Relaxed structures: CsKH2F4

In CsKH2F4, one K atom in 4 was replaced by Ca or Ba. All runs used one cell of 32 atoms, in which the atoms and the lattice relaxed.

Ca substituting for K in CsKH2F4 (I422), 1 in 4, relaxed in PBEsol (GPAW):
{"group": "I422", "cell": {"a": 8.322, "c": 15.165}, "sites": [["Ca", "2a", 0, 0, 0], ["Cs", "4c", 0, 0.5, 0], ["Cs", "4e", 0, 0, 0.2481], ["F", "16k", 0.1149, 0.2054, 0.0915], ["F", "16k", 0.1182, 0.2559, 0.6263], ["H", "16k", 0.2245, 0.251, 0.8905], ["K", "2b", 0, 0, 0.5], ["K", "4d", 0, 0.5, 0.25]]}

Ba substituting for K in CsKH2F4 (I422), 1 in 4, relaxed in PBEsol (GPAW):
{"group": "I422", "cell": {"a": 8.463, "c": 15.412}, "sites": [["Ba", "2a", 0, 0, 0], ["Cs", "4c", 0, 0.5, 0], ["Cs", "4e", 0, 0, 0.252], ["F", "16k", 0.1145, 0.2736, 0.6413], ["F", "16k", 0.1205, 0.223, 0.1061], ["H", "16k", 0.2255, 0.2567, 0.8759], ["K", "2b", 0, 0, 0.5], ["K", "4d", 0, 0.5, 0.25]]}
